Relaxed structures: Sr2RuFeO6

In Sr2RuFeO6, every Ru atom was replaced by Al or Ti. Each began in the structure of Sr2RuFeO6, and the atoms and the lattice relaxed within its symmetry.

Sr2RuFeO6 (P4/mmm), spin-polarized, unstable to distortion according to a learned potential, relaxed in PBEsol:
{"group": "P4/mmm", "cell": {"a": 3.827, "c": 7.825}, "sites": [["Fe", "1c", 0.5, 0.5, 0], ["O", "2e", 0, 0.5, 0.5], ["O", "2f", 0, 0.5, 0], ["O", "2h", 0.5, 0.5, 0.2455], ["Ru", "1d", 0.5, 0.5, 0.5], ["Sr", "2g", 0, 0, 0.2339]]}

Sr2TiFeO6 (P4/mmm), held on the lattice of Sr2RuFeO6, spin-polarized, relaxed in PBEsol:
{"group": "P4/mmm", "cell": {"a": 3.827, "c": 7.825}, "sites": [["Fe", "1c", 0.5, 0.5, 0], ["O", "2e", 0, 0.5, 0.5], ["O", "2f", 0, 0.5, 0], ["O", "2h", 0.5, 0.5, 0.2436], ["Sr", "2g", 0, 0, 0.2413], ["Ti", "1d", 0.5, 0.5, 0.5]]}
